Relaxed structures: Fe

The amount of Co in strained Fe was varied, by putting it in place of one Fe atom in cells of 32, 20 and 9 atoms. In each cell the atoms and the lattice normal to the strained plane relaxed.

Fe (R-3m), under +4.5% of biaxial strain in the (111) plane, spin-polarized, relaxed in PBEsol (GPAW):
{"group": "R-3m", "cell": {"a": 4.115, "c": 2.371}, "sites": [["Fe", "3a", 0, 0, 0]]}

Co substituting for Fe in Fe (R-3m), under +4.5% of biaxial strain in the (111) plane, 3.12% Co, spin-polarized, relaxed in PBEsol (GPAW):
{"group": "R-3m", "cell": {"a": 8.23, "c": 18.999}, "sites": [["Co", "3a", 0, 0, 0], ["Fe", "3b", 0, 0, 0.5], ["Fe", "6c", 0, 0, 0.1248], ["Fe", "6c", 0, 0, 0.25], ["Fe", "6c", 0, 0, 0.3749], ["Fe", "9d", 0, 0.5, 0.5], ["Fe", "9e", 0, 0.5, 0], ["Fe", "18h", 0, 0.5, 0.1249], ["Fe", "18h", 0.0005, 0.5002, 0.2498], ["Fe", "18h", 0.0009, 0.5005, 0.6251]]}

Co substituting for Fe in Fe (R-3m), under +4.5% of biaxial strain in the (111) plane, 5% Co, spin-polarized, relaxed in PBEsol (GPAW):
{"group": "R-3m", "cell": {"a": 8.23, "c": 11.881}, "sites": [["Co", "3a", 0, 0, 0], ["Fe", "6c", 0, 0, 0.1995], ["Fe", "6c", 0, 0, 0.4], ["Fe", "9e", 0, 0.5, 0], ["Fe", "18h", 0.0004, 0.5002, 0.1997], ["Fe", "18h", 0.0008, 0.5004, 0.6001]]}

Co substituting for Fe in Fe (R-3m), under +4.5% of biaxial strain in the (111) plane, 11.1% Co, spin-polarized, relaxed in PBEsol (GPAW):
{"group": "R-3", "cell": {"a": 7.128, "c": 7.151}, "sites": [["Co", "3a", 0, 0, 0], ["Fe", "6c", 0, 0, 0.3326], ["Fe", "18f", 0.0005, 0.3328, 0.1104]]}
